Li3BiSe3 (R3c)

The starting structure is that of Li3BiS3 (R3c), with S replaced by Se.

Method
PBEsol: plane-wave DFT (our DFT code), gave the structure
PBE0: hybrid DFT (VASP), at the PBEsol geometry
PET-MAD-S 1.6+D3(BJ): machine-learned potential, relaxed for itself

Spin-orbit coupling is left out of the properties listed below, though the crystal holds Bi.

Structure
The crystal is trigonal (R3c). Its primitive cell in POSCAR format:
Li3BiSe3
1.0
5.6356 3.2537 2.7779
-5.6356 3.2537 2.7779
0 -6.5074 2.7779
Li Se Bi
6 6 2
Direct
0.4805 0.7033 0.1001
0.9805 0.6001 0.2033
0.6001 0.2033 0.9805
0.1001 0.4805 0.7033
0.7033 0.1001 0.4805
0.2033 0.9805 0.6001
0.2954 0.9292 0.2758
0.7954 0.7758 0.4292
0.4292 0.7954 0.7758
0.9292 0.2758 0.2954
0.7758 0.4292 0.7954
0.2758 0.2954 0.9292
0.4995 0.4995 0.4995
0.9995 0.9995 0.9995

Bi has 3 Se at 2.71 Å.

Properties
Property | PBEsol | PBE0 | PET-MAD-S 1.6+D3(BJ)
Band gap (eV) | 2.04 | 3.64 | n/a
Formation energy (eV/atom) | −0.881 | n/a | −1.049
Volume per atom (Å³) | 21.83 | n/a | 22.13
Mean static permittivity | 13.6 | n/a | n/a
Bulk modulus (GPa) | 23 | n/a | 26

In PBEsol the gap is indirect; the valence edge is mainly Se p; the conduction edge is mainly Bi p and Se p. LAK in the program VASP disagrees on the volume per atom, giving 24.06 Å³.

Stability
At 0 K, PBEsol finds no imaginary vibration at the zone centre.

Computing times, on virtual CPUs of a shared Intel Xeon (Granite Rapids) server
Method | k-points | One run
PBEsol (our DFT code) | 4×4×4 | 1.7 min on 1 CPU
LAK (VASP) | 4×4×4 | not given
PBE0 (VASP) | 2×2×2 | not given
PET-MAD-S 1.6+D3(BJ) | n/a | under 1 s on 1 CPU
One run is the wall time to compute the 14-atom cell from scratch, at fixed geometry with those k-points, plus any analysis of its bands, orbitals and charges, which differs between methods.